Relaxed structures: Ag2CuAl9

In Ag2CuAl9, one Al atom in 36 (site 2 of 4) was replaced by Si or Zn. All runs used one cell of 48 atoms, in which the atoms and the lattice relaxed.

Ag2CuAl9 (P4/mmm), relaxed in PBEsol (VASP):
{"group": "P4/mmm", "cell": {"a": 3.977, "c": 12.049}, "sites": [["Ag", "2g", 0, 0, 0.3287], ["Al", "1c", 0.5, 0.5, 0], ["Al", "2e", 0, 0.5, 0.5], ["Al", "2h", 0.5, 0.5, 0.3302], ["Al", "4i", 0, 0.5, 0.159], ["Cu", "1a", 0, 0, 0]]}

Si substituting for Al (site 2 of 4) in Ag2CuAl9 (P4/mmm), 1 in 36, relaxed in PBEsol (VASP):
{"group": "I4mm", "cell": {"a": 7.963, "c": 23.989}, "sites": [["Ag", "8c", 0.2448, 0.2448, 0.4145], ["Ag", "8c", 0.2496, 0.2496, 0.0859], ["Al", "2a", 0, 0, 0.0833], ["Al", "2a", 0, 0, 0.2493], ["Al", "2a", 0, 0, 0.4153], ["Al", "2a", 0, 0, 0.5855], ["Al", "2a", 0, 0, 0.7511], ["Al", "4b", 0, 0.5, 0.0847], ["Al", "4b", 0, 0.5, 0.2501], ["Al", "4b", 0, 0.5, 0.415], ["Al", "8d", 0, 0.2488, 0.9985], ["Al", "8d", 0, 0.2497, 0.8308], ["Al", "8d", 0, 0.2498, 0.6711], ["Al", "8d", 0, 0.2502, 0.3287], ["Al", "8d", 0, 0.2503, 0.1699], ["Al", "8d", 0, 0.2506, 0.501], ["Cu", "8c", 0.2491, 0.2491, 0.7501], ["Si", "2a", 0, 0, 0.9143]]}

Zn substituting for Al (site 2 of 4) in Ag2CuAl9 (P4/mmm), 1 in 36, relaxed in PBEsol (VASP):
{"group": "I4mm", "cell": {"a": 7.945, "c": 24.083}, "sites": [["Ag", "8c", 0.2491, 0.2491, 0.9144], ["Ag", "8c", 0.2494, 0.2494, 0.0855], ["Al", "2a", 0, 0, 0.0847], ["Al", "2a", 0, 0, 0.2503], ["Al", "2a", 0, 0, 0.4153], ["Al", "2a", 0, 0, 0.5844], ["Al", "2a", 0, 0, 0.7501], ["Al", "4b", 0, 0.5, 0.0844], ["Al", "4b", 0, 0.5, 0.2503], ["Al", "4b", 0, 0.5, 0.4152], ["Al", "8d", 0, 0.2487, 0.9991], ["Al", "8d", 0, 0.249, 0.8304], ["Al", "8d", 0, 0.25, 0.6702], ["Al", "8d", 0, 0.25, 0.1706], ["Al", "8d", 0, 0.2501, 0.3299], ["Al", "8d", 0, 0.2503, 0.4998], ["Cu", "8c", 0.2495, 0.2495, 0.7502], ["Zn", "2a", 0, 0, 0.9152]]}
